Relaxed structures: HfZrSnSe6

In HfZrSnSe6, one Zr atom in 4 was replaced by Sc, In or Ta. All runs used one cell of 36 atoms, in which the atoms and the lattice relaxed.

Sc substituting for Zr in HfZrSnSe6 (P3m1), 1 in 4, spin-polarized, relaxed in PBE+D3(BJ) (VASP):
{"group": "P3m1", "cell": {"a": 7.536, "c": 18.004}, "sites": [["Hf", "1a", 0, 0, 0.6681], ["Hf", "3d", 0.5, 0.0001, 0.6682], ["Sc", "1a", 0, 0, 0.9998], ["Se", "1b", "1/3", "2/3", 0.2424], ["Se", "1b", "1/3", "2/3", 0.5815], ["Se", "1b", "1/3", "2/3", 0.9113], ["Se", "1c", "2/3", "1/3", 0.0883], ["Se", "1c", "2/3", "1/3", 0.4218], ["Se", "1c", "2/3", "1/3", 0.7547], ["Se", "3d", 0.1666, 0.3331, 0.7546], ["Se", "3d", 0.1667, 0.3334, 0.4219], ["Se", "3d", 0.1675, 0.3349, 0.0871], ["Se", "3d", 0.3332, 0.1666, 0.2425], ["Se", "3d", 0.3334, 0.1667, 0.5814], ["Se", "3d", 0.3344, 0.1672, 0.9126], ["Sn", "1a", 0, 0, 0.3321], ["Sn", "3d", 0, 0.5, 0.3319], ["Zr", "3d", 0.0001, 0.5, 0.9997]]}

In substituting for Zr in HfZrSnSe6 (P3m1), 1 in 4, spin-polarized, relaxed in PBE+D3(BJ) (VASP):
{"group": "P3m1", "cell": {"a": 7.561, "c": 18.02}, "sites": [["Hf", "1a", 0, 0, 0.6677], ["Hf", "3d", 0.0001, 0.5, 0.6676], ["In", "1a", 0, 0, 0], ["Se", "1b", "1/3", "2/3", 0.2432], ["Se", "1b", "1/3", "2/3", 0.5811], ["Se", "1b", "1/3", "2/3", 0.9115], ["Se", "1c", "2/3", "1/3", 0.0883], ["Se", "1c", "2/3", "1/3", 0.4221], ["Se", "1c", "2/3", "1/3", 0.7536], ["Se", "3d", 0.1666, 0.3332, 0.4219], ["Se", "3d", 0.1667, 0.3334, 0.7537], ["Se", "3d", 0.1713, 0.3427, 0.089], ["Se", "3d", 0.3331, 0.1666, 0.5812], ["Se", "3d", 0.3336, 0.1668, 0.2431], ["Se", "3d", 0.342, 0.171, 0.9112], ["Sn", "1a", 0, 0, 0.3322], ["Sn", "3d", 0.5001, 0.0002, 0.3324], ["Zr", "3d", 0.0002, 0.5001, 0.9999]]}

Ta substituting for Zr in HfZrSnSe6 (P3m1), 1 in 4, spin-polarized, relaxed in PBE+D3(BJ) (VASP):
{"group": "P3m1", "cell": {"a": 7.481, "c": 18.194}, "sites": [["Hf", "1a", 0, 0, 0.668], ["Hf", "3d", 0.5, 0.0001, 0.6684], ["Se", "1b", "1/3", "2/3", 0.2422], ["Se", "1b", "1/3", "2/3", 0.582], ["Se", "1b", "1/3", "2/3", 0.912], ["Se", "1c", "2/3", "1/3", 0.0878], ["Se", "1c", "2/3", "1/3", 0.4209], ["Se", "1c", "2/3", "1/3", 0.7551], ["Se", "3d", 0.1615, 0.3229, 0.0869], ["Se", "3d", 0.1665, 0.3329, 0.7546], ["Se", "3d", 0.1668, 0.3337, 0.4211], ["Se", "3d", 0.3224, 0.1612, 0.913], ["Se", "3d", 0.3328, 0.1664, 0.2425], ["Se", "3d", 0.3338, 0.1669, 0.5818], ["Sn", "1a", 0, 0, 0.332], ["Sn", "3d", 0.0001, 0.5001, 0.3317], ["Ta", "1a", 0, 0, 0.0007], ["Zr", "3d", 0.5002, 0.0004, 0.9997]]}
